Relaxed structures: Ag5Al4

A uniaxial stress strained Ag5Al4 along [001]. Positive strain is tensile. Indices refer to the conventional cell of the ordered crystal (P-1). The atoms and the rest of the lattice relaxed, so that the only stress is the imposed one.

Ag5Al4 (P-1), relaxed in PBEsol (VASP):
{"group": "P-1", "cell": {"a": 4.987, "b": 4.99, "c": 6.92, "alpha": 83.8, "beta": 75.62, "gamma": 60.57}, "sites": [["Ag", "1a", 0, 0, 0], ["Ag", "2i", 0.1314, 0.3186, 0.6529], ["Ag", "2i", 0.3392, 0.3305, 0.9999], ["Al", "2i", 0.2161, 0.0062, 0.3262], ["Al", "2i", 0.4483, 0.6579, 0.6741]]}

Ag5Al4 (P-1), -1.5% uniaxial strain along [001], relaxed in r2SCAN (VASP):
{"group": "P-1", "cell": {"a": 5.032, "b": 5.035, "c": 6.848, "alpha": 83.89, "beta": 76.06, "gamma": 60.68}, "sites": [["Ag", "1a", 0, 0, 0], ["Ag", "2i", 0.1325, 0.3185, 0.6532], ["Ag", "2i", 0.341, 0.3292, 0.0029], ["Al", "2i", 0.2179, 0.0011, 0.3283], ["Al", "2i", 0.4435, 0.6609, 0.6716]]}

Ag5Al4 (P-1), -1.5% uniaxial strain along [001], relaxed in PBEsol (VASP):
{"group": "P-1", "cell": {"a": 5.003, "b": 5.012, "c": 6.816, "alpha": 83.92, "beta": 75.95, "gamma": 60.65}, "sites": [["Ag", "1a", 0, 0, 0], ["Ag", "2i", 0.131, 0.3192, 0.6534], ["Ag", "2i", 0.3399, 0.33, 0.0009], ["Al", "2i", 0.2172, 0.0044, 0.3268], ["Al", "2i", 0.4465, 0.6595, 0.6733]]}

Ag5Al4 (P-1), -0.75% uniaxial strain along [001], relaxed in r2SCAN (VASP):
{"group": "P-1", "cell": {"a": 5.023, "b": 5.025, "c": 6.9, "alpha": 83.84, "beta": 75.91, "gamma": 60.66}, "sites": [["Ag", "1a", 0, 0, 0], ["Ag", "2i", 0.1323, 0.3184, 0.6531], ["Ag", "2i", 0.3407, 0.3295, 0.0022], ["Al", "2i", 0.2177, 0.0019, 0.3281], ["Al", "2i", 0.4443, 0.6602, 0.6719]]}

Ag5Al4 (P-1), -0.75% uniaxial strain along [001], relaxed in PBEsol (VASP):
{"group": "P-1", "cell": {"a": 4.994, "b": 5.001, "c": 6.868, "alpha": 83.87, "beta": 75.8, "gamma": 60.61}, "sites": [["Ag", "1a", 0, 0, 0], ["Ag", "2i", 0.1312, 0.319, 0.6532], ["Ag", "2i", 0.3395, 0.3303, 0.0004], ["Al", "2i", 0.2167, 0.0053, 0.3265], ["Al", "2i", 0.4475, 0.6587, 0.6737]]}

Ag5Al4 (P-1), +0.75% uniaxial strain along [001], relaxed in r2SCAN (VASP):
{"group": "P-1", "cell": {"a": 5.005, "b": 5.01, "c": 7.004, "alpha": 75.49, "beta": 83.65, "gamma": 60.54}, "sites": [["Ag", "1a", 0, 0, 0], ["Ag", "2i", 0.3178, 0.1319, 0.6527], ["Ag", "2i", 0.33, 0.3402, 0.001], ["Al", "2i", 0.0037, 0.2169, 0.3276], ["Al", "2i", 0.3413, 0.554, 0.3275]]}

Ag5Al4 (P-1), +0.75% uniaxial strain along [001], relaxed in PBEsol (VASP):
{"group": "P-1", "cell": {"a": 4.981, "b": 4.981, "c": 6.972, "alpha": 83.71, "beta": 75.41, "gamma": 60.52}, "sites": [["Ag", "1a", 0, 0, 0], ["Ag", "2i", 0.1314, 0.3182, 0.6527], ["Ag", "2i", 0.3389, 0.3307, 0.9994], ["Al", "2i", 0.2157, 0.0071, 0.3259], ["Al", "2i", 0.4491, 0.6571, 0.6745]]}

Ag5Al4 (P-1), +1.5% uniaxial strain along [001], relaxed in r2SCAN (VASP):
{"group": "P-1", "cell": {"a": 4.997, "b": 5.002, "c": 7.056, "alpha": 75.29, "beta": 83.54, "gamma": 60.51}, "sites": [["Ag", "1a", 0, 0, 0], ["Ag", "2i", 0.3177, 0.1316, 0.6525], ["Ag", "2i", 0.3302, 0.34, 0.0004], ["Al", "2i", 0.0046, 0.2168, 0.3274], ["Al", "2i", 0.3419, 0.5534, 0.3272]]}

Ag5Al4 (P-1), +1.5% uniaxial strain along [001], relaxed in PBEsol (VASP):
{"group": "P-1", "cell": {"a": 4.972, "b": 4.973, "c": 7.024, "alpha": 75.21, "beta": 83.61, "gamma": 60.48}, "sites": [["Ag", "1a", 0, 0, 0], ["Ag", "2i", 0.318, 0.1315, 0.6525], ["Ag", "2i", 0.3309, 0.3387, 0.999], ["Al", "2i", 0.0079, 0.2154, 0.3257], ["Al", "2i", 0.3435, 0.5504, 0.3252]]}

Ag5Al4 (P-1), +1.5% uniaxial strain along [001], other dimensions held, relaxed in r2SCAN (VASP):
{"group": "P-1", "cell": {"a": 5.015, "b": 5.02, "c": 7.056, "alpha": 75.5, "beta": 83.64, "gamma": 60.58}, "sites": [["Ag", "1a", 0, 0, 0], ["Ag", "2i", 0.3177, 0.1318, 0.6526], ["Ag", "2i", 0.33, 0.3402, 0.0006], ["Al", "2i", 0.0043, 0.2167, 0.3274], ["Al", "2i", 0.3418, 0.5533, 0.3273]]}

Ag5Al4 (P-1), +1.5% uniaxial strain along [001], other dimensions held, relaxed in PBEsol (VASP):
{"group": "P-1", "cell": {"a": 4.992, "b": 4.992, "c": 7.024, "alpha": 83.7, "beta": 75.41, "gamma": 60.55}, "sites": [["Ag", "1a", 0, 0, 0], ["Ag", "2i", 0.1316, 0.318, 0.6525], ["Ag", "2i", 0.3389, 0.3308, 0.9991], ["Al", "2i", 0.2154, 0.0077, 0.3256], ["Al", "2i", 0.4497, 0.6566, 0.6748]]}
